Relaxed structures: RuIr3

In RuIr3, every Ir atom was replaced by Cu, Rh or Pt. Each began in the structure of RuIr3, and the atoms and the lattice relaxed within its symmetry.

RuIr3 (I4/mmm), relaxed in LDA (VASP):
{"group": "I4/mmm", "cell": {"a": 3.802, "c": 7.608}, "sites": [["Ir", "2b", 0, 0, 0.5], ["Ir", "4d", 0, 0.5, 0.25], ["Ru", "2a", 0, 0, 0]]}

RuIr3 (I4/mmm), relaxed in optPBE-vdW (VASP):
{"group": "I4/mmm", "cell": {"a": 3.871, "c": 7.749}, "sites": [["Ir", "2b", 0, 0, 0.5], ["Ir", "4d", 0, 0.5, 0.25], ["Ru", "2a", 0, 0, 0]]}

RuIr3 (I4/mmm), relaxed in r2SCAN+D3(BJ)-ATM (our DFT code):
{"group": "I4/mmm", "cell": {"a": 3.821, "c": 7.646}, "sites": [["Ir", "2b", 0, 0, 0.5], ["Ir", "4d", 0, 0.5, 0.25], ["Ru", "2a", 0, 0, 0]]}

RuCu3 (I4/mmm), relaxed in PBEsol (our DFT code):
{"group": "I4/mmm", "cell": {"a": 3.685, "c": 7.058}, "sites": [["Cu", "2b", 0, 0, 0.5], ["Cu", "4d", 0, 0.5, 0.25], ["Ru", "2a", 0, 0, 0]]}

RuCu3 (I4/mmm), relaxed in LDA (VASP):
{"group": "I4/mmm", "cell": {"a": 3.655, "c": 6.994}, "sites": [["Cu", "2b", 0, 0, 0.5], ["Cu", "4d", 0, 0.5, 0.25], ["Ru", "2a", 0, 0, 0]]}

RuCu3 (I4/mmm), relaxed in optPBE-vdW (VASP):
{"group": "I4/mmm", "cell": {"a": 3.761, "c": 7.206}, "sites": [["Cu", "2b", 0, 0, 0.5], ["Cu", "4d", 0, 0.5, 0.25], ["Ru", "2a", 0, 0, 0]]}

RuCu3 (I4/mmm), relaxed in r2SCAN+D3(BJ)-ATM (our DFT code):
{"group": "I4/mmm", "cell": {"a": 3.693, "c": 7.059}, "sites": [["Cu", "2b", 0, 0, 0.5], ["Cu", "4d", 0, 0.5, 0.25], ["Ru", "2a", 0, 0, 0]]}

RuCu3 (I4/mmm), relaxed in HSE06 (our DFT code):
{"group": "I4/mmm", "cell": {"a": 3.73, "c": 7.092}, "sites": [["Cu", "2b", 0, 0, 0.5], ["Cu", "4d", 0, 0.5, 0.25], ["Ru", "2a", 0, 0, 0]]}

RuRh3 (I4/mmm), relaxed in LDA (VASP):
{"group": "I4/mmm", "cell": {"a": 3.746, "c": 7.517}, "sites": [["Rh", "2b", 0, 0, 0.5], ["Rh", "4d", 0, 0.5, 0.25], ["Ru", "2a", 0, 0, 0]]}

RuRh3 (I4/mmm), relaxed in optPBE-vdW (VASP):
{"group": "I4/mmm", "cell": {"a": 3.831, "c": 7.688}, "sites": [["Rh", "2b", 0, 0, 0.5], ["Rh", "4d", 0, 0.5, 0.25], ["Ru", "2a", 0, 0, 0]]}

RuRh3 (I4/mmm), relaxed in r2SCAN+D3(BJ)-ATM (our DFT code):
{"group": "I4/mmm", "cell": {"a": 3.782, "c": 7.592}, "sites": [["Rh", "2b", 0, 0, 0.5], ["Rh", "4d", 0, 0.5, 0.25], ["Ru", "2a", 0, 0, 0]]}

RuRh3 (I4/mmm), relaxed in HSE06 (our DFT code):
{"group": "I4/mmm", "cell": {"a": 3.764, "c": 7.566}, "sites": [["Rh", "2b", 0, 0, 0.5], ["Rh", "4d", 0, 0.5, 0.25], ["Ru", "2a", 0, 0, 0]]}

RuPt3 (I4/mmm), relaxed in r2SCAN (our DFT code):
{"group": "I4/mmm", "cell": {"a": 3.893, "c": 7.814}, "sites": [["Pt", "2b", 0, 0, 0.5], ["Pt", "4d", 0, 0.5, 0.25], ["Ru", "2a", 0, 0, 0]]}

RuPt3 (I4/mmm), relaxed in PBEsol (our DFT code):
{"group": "I4/mmm", "cell": {"a": 3.873, "c": 7.77}, "sites": [["Pt", "2b", 0, 0, 0.5], ["Pt", "4d", 0, 0.5, 0.25], ["Ru", "2a", 0, 0, 0]]}

RuPt3 (I4/mmm), relaxed in LDA (VASP):
{"group": "I4/mmm", "cell": {"a": 3.856, "c": 7.735}, "sites": [["Pt", "2b", 0, 0, 0.5], ["Pt", "4d", 0, 0.5, 0.25], ["Ru", "2a", 0, 0, 0]]}

RuPt3 (I4/mmm), relaxed in optPBE-vdW (VASP):
{"group": "I4/mmm", "cell": {"a": 3.941, "c": 7.903}, "sites": [["Pt", "2b", 0, 0, 0.5], ["Pt", "4d", 0, 0.5, 0.25], ["Ru", "2a", 0, 0, 0]]}

RuPt3 (I4/mmm), relaxed in r2SCAN+D3(BJ)-ATM (our DFT code):
{"group": "I4/mmm", "cell": {"a": 3.886, "c": 7.8}, "sites": [["Pt", "2b", 0, 0, 0.5], ["Pt", "4d", 0, 0.5, 0.25], ["Ru", "2a", 0, 0, 0]]}

RuPt3 (I4/mmm), relaxed in HSE06 (our DFT code):
{"group": "I4/mmm", "cell": {"a": 3.871, "c": 7.809}, "sites": [["Pt", "2b", 0, 0, 0.5], ["Pt", "4d", 0, 0.5, 0.25], ["Ru", "2a", 0, 0, 0]]}

RuPt3 (I4/mmm), held on the lattice of RuIr3, relaxed in r2SCAN (our DFT code):
{"group": "I4/mmm", "cell": {"a": 3.827, "c": 7.658}, "sites": [["Pt", "2b", 0, 0, 0.5], ["Pt", "4d", 0, 0.5, 0.25], ["Ru", "2a", 0, 0, 0]]}

RuPt3 (I4/mmm), held on the lattice of RuIr3, relaxed in PBEsol (our DFT code):
{"group": "I4/mmm", "cell": {"a": 3.812, "c": 7.628}, "sites": [["Pt", "2b", 0, 0, 0.5], ["Pt", "4d", 0, 0.5, 0.25], ["Ru", "2a", 0, 0, 0]]}

RuPt3 (I4/mmm), held on the lattice of RuIr3, relaxed in LDA (VASP):
{"group": "I4/mmm", "cell": {"a": 3.802, "c": 7.608}, "sites": [["Pt", "2b", 0, 0, 0.5], ["Pt", "4d", 0, 0.5, 0.25], ["Ru", "2a", 0, 0, 0]]}

RuPt3 (I4/mmm), held on the lattice of RuIr3, relaxed in optPBE-vdW (VASP):
{"group": "I4/mmm", "cell": {"a": 3.871, "c": 7.749}, "sites": [["Pt", "2b", 0, 0, 0.5], ["Pt", "4d", 0, 0.5, 0.25], ["Ru", "2a", 0, 0, 0]]}

RuPt3 (I4/mmm), held on the lattice of RuIr3, relaxed in r2SCAN+D3(BJ)-ATM (our DFT code):
{"group": "I4/mmm", "cell": {"a": 3.821, "c": 7.646}, "sites": [["Pt", "2b", 0, 0, 0.5], ["Pt", "4d", 0, 0.5, 0.25], ["Ru", "2a", 0, 0, 0]]}

RuPt3 (I4/mmm), held on the lattice of RuIr3, relaxed in HSE06 (our DFT code):
{"group": "I4/mmm", "cell": {"a": 3.803, "c": 7.62}, "sites": [["Pt", "2b", 0, 0, 0.5], ["Pt", "4d", 0, 0.5, 0.25], ["Ru", "2a", 0, 0, 0]]}
